Relaxed structures: Mn2Co3Al

Films of Mn2Co3Al were cut with (010) or (100) faces. Each has the bulk's composition, and bare surfaces. Indices refer to the conventional cell of the ordered crystal (Cmmm). On the cubic axes of the simpler crystal in which Al and Mn aren't told apart, (010) is of the type {110} and (100) is of the type {110}. The in-plane lattice was held at the bulk's, and all atoms relaxed.

Mn2Co3Al (Cmmm), spin-polarized, relaxed in r2SCAN:
{"group": "Cmmm", "cell": {"a": 3.99, "b": 11.989, "c": 2.858}, "sites": [["Al", "2a", 0, 0, 0], ["Co", "2c", 0, 0.5, 0.5], ["Co", "4j", 0, 0.1685, 0.5], ["Mn", "4i", 0, 0.3349, 0]]}

Mn2Co3Al (Cmmm), spin-polarized, relaxed in r2SCAN+rVV10:
{"group": "Cmmm", "cell": {"a": 3.978, "b": 11.953, "c": 2.85}, "sites": [["Al", "2a", 0, 0, 0], ["Co", "2c", 0, 0.5, 0.5], ["Co", "4j", 0, 0.1686, 0.5], ["Mn", "4i", 0, 0.3349, 0]]}

The (010) surface of Mn2Co3Al (Cmmm), 11.9 Å film, spin-polarized, relaxed in r2SCAN:
12
Lattice="2.8583 0 0 0 3.9899 0 0 0 22.9691" pbc="T T F"
Co 1.429 1.995 6.406
Mn 0 0 6.545
Co 1.429 0 8.497
Al 0 1.995 8.483
Mn 0 0 10.472
Co 1.429 1.995 10.508
Co 1.429 0 12.461
Mn 0 1.995 12.497
Al 0 0 14.486
Co 1.429 1.995 14.472
Mn 0 1.995 16.425
Co 1.429 0 16.564

The (010) surface of Mn2Co3Al (Cmmm), 11.9 Å film, spin-polarized, relaxed in r2SCAN+rVV10:
12
Lattice="2.8498 0 0 0 3.9781 0 0 0 22.9691" pbc="T T F"
Co 1.425 1.989 6.422
Mn 0 0 6.551
Co 1.425 0 8.505
Al 0 1.989 8.491
Mn 0 0 10.474
Co 1.425 1.989 10.513
Co 1.425 0 12.456
Mn 0 1.989 12.495
Al 0 0 14.478
Co 1.425 1.989 14.464
Mn 0 1.989 16.418
Co 1.425 0 16.547

The (100) surface of Mn2Co3Al (Cmmm), 7.9 Å film, spin-polarized, relaxed in r2SCAN:
24
Lattice="2.8583 0 0 0 11.9883 0 0 0 18.9288" pbc="T T F"
Co 1.429 0 6.315
Co 1.429 4.051 6.44
Co 1.429 7.937 6.44
Mn 0 2.022 6.492
Mn 0 9.966 6.492
Al 0 5.994 6.574
Al 0 0 8.391
Co 1.429 2.018 8.453
Mn 0 4.014 8.459
Co 1.429 5.994 8.538
Mn 0 7.974 8.459
Co 1.429 9.971 8.453
Co 1.429 0 10.391
Mn 0 1.98 10.47
Co 1.429 3.976 10.476
Al 0 5.994 10.538
Co 1.429 8.012 10.476
Mn 0 10.008 10.47
Al 0 0 12.354
Mn 0 3.972 12.436
Mn 0 8.017 12.436
Co 1.429 1.943 12.488
Co 1.429 10.045 12.488
Co 1.429 5.994 12.614

The (100) surface of Mn2Co3Al (Cmmm), 7.9 Å film, spin-polarized, relaxed in PBEsol:
24
Lattice="2.8428 0 0 0 11.869 0 0 0 18.9288" pbc="T T F"
Co 1.421 0 6.548
Mn 0 1.964 6.489
Al 0 5.935 6.477
Mn 0 9.905 6.489
Co 1.421 3.925 6.618
Co 1.421 7.944 6.618
Al 0 0 8.474
Co 1.421 2.015 8.483
Mn 0 3.983 8.478
Co 1.421 5.935 8.501
Mn 0 7.886 8.478
Co 1.421 9.854 8.483
Co 1.421 0 10.428
Co 1.421 3.919 10.446
Co 1.421 7.95 10.446
Mn 0 1.951 10.451
Al 0 5.935 10.455
Mn 0 9.918 10.451
Co 1.421 2.009 12.311
Co 1.421 9.86 12.311
Mn 0 3.97 12.44
Co 1.421 5.935 12.381
Mn 0 7.899 12.44
Al 0 0 12.452

The (100) surface of Mn2Co3Al (Cmmm), 7.9 Å film, spin-polarized, relaxed in r2SCAN+rVV10:
24
Lattice="2.8498 0 0 0 11.9541 0 0 0 18.9288" pbc="T T F"
Co 1.425 0 6.328
Mn 0 2.015 6.498
Co 1.425 4.034 6.454
Co 1.425 7.92 6.454
Mn 0 9.939 6.498
Al 0 5.977 6.565
Al 0 0 8.396
Co 1.425 2.014 8.46
Mn 0 4.004 8.461
Co 1.425 5.977 8.536
Mn 0 7.95 8.461
Co 1.425 9.94 8.46
Co 1.425 0 10.393
Mn 0 1.973 10.468
Co 1.425 3.963 10.469
Al 0 5.977 10.533
Co 1.425 7.991 10.469
Mn 0 9.981 10.468
Al 0 0 12.364
Mn 0 3.962 12.431
Mn 0 7.992 12.431
Co 1.425 1.943 12.475
Co 1.425 10.011 12.475
Co 1.425 5.977 12.601
